Computed properties of Be2Zn3CdSe3STe2 (P1)

This crystal was built from MgZn2Se2Te (Cm; itself made from ZnSe by substitution) by replacing 25% of the Zn by Cd in an ordered pattern, then replacing Mg by Be, then replacing 25% of the Se by S in an ordered pattern.

Method
Our DFT code relaxed the cell in r2SCAN, with our DFT code's soft PAW datasets, plane waves to 500 eV, Gaussian smearing of 0.02 eV. A copy was also relaxed with the hybrid HSE06 (our DFT code).

Computing times, on virtual CPUs of a shared AMD EPYC server
Method | k-points | One run
r2SCAN (our DFT code) | 5×5×4 | 3.8 min on 1 CPU
r2SCAN+SOC (our DFT code) | 5×5×4 | 4 min on 6 CPUs
HSE06 (our DFT code) | 3×3×3 | 99 s on 2 CPUs
One run is the wall time to compute the 12-atom cell from scratch, at fixed geometry with those k-points, plus any analysis of its bands, orbitals and charges, which differs between methods. Semilocal runs correct the energies, forces and stresses of HSE06 (our DFT code) for a coarse k-mesh, and a single run's time leaves them out.

Spin-orbit coupling is left out of the properties listed below, though the crystal holds Te. The formation energy's elemental references include the S8 molecule. The HSE06 k-mesh is coarse, which can put its gap about 0.05 eV off.

Structure
data_Be2Zn3CdSe3STe2
_symmetry_space_group_name_H-M 'P1'
_symmetry_Int_Tables_number 1
_cell_length_a 6.932
_cell_length_b 6.955
_cell_length_c 6.959
_cell_angle_alpha 70.17
_cell_angle_beta 60.58
_cell_angle_gamma 80.76
loop_
_atom_site_label
_atom_site_fract_x
_atom_site_fract_y
_atom_site_fract_z
Be1 0.9803 0.9956 0.0303
Be2 0.9888 0.5207 0.4999
Cd1 0.6999 0.0019 0.6516
Zn1 0.6937 0.5038 0.1587
Zn2 0.3179 0.9852 0.3237
Zn3 0.3249 0.4861 0.8258
S1 0.0128 0.8548 0.3463
Se1 0.9932 0.359 0.8649
Se2 0.6828 0.8783 0.0616
Se3 0.6898 0.4035 0.5346
Te1 0.3181 0.3816 0.2246
Te2 0.2979 0.8796 0.7279

Properties
Property | Method and value
Band gap (eV) | r2SCAN gives 1.99, HSE06 gives 2.36
Formation energy (eV/atom) | r2SCAN gives −0.726, HSE06 gives −0.736
Volume per atom (Å³) | r2SCAN gives 22.91, HSE06 gives 23.03
Mean static permittivity | r2SCAN gives 9.8

In r2SCAN the gap is direct in this ordered cell; the valence edge is mainly Te p and Se p. Local-orbital WC in the program GPAW disagrees on the band gap, giving 1.34 eV.

Stability
At 0 K, r2SCAN finds no imaginary vibration at the zone centre.